Relaxed structures: ZrO2

Hydrostatic pressure was applied to ZrO2. The atoms and the lattice relaxed at each pressure.

ZrO2 (Fm-3m), at 1.5 GPa, relaxed in PBE (VASP):
{"group": "Fm-3m", "cell": {"a": 5.108}, "sites": [["O", "8c", 0.25, 0.25, 0.25], ["Zr", "4a", 0, 0, 0]]}

ZrO2 (Fm-3m), at 3 GPa, relaxed in PBE (VASP):
{"group": "Fm-3m", "cell": {"a": 5.097}, "sites": [["O", "8c", 0.25, 0.25, 0.25], ["Zr", "4a", 0, 0, 0]]}
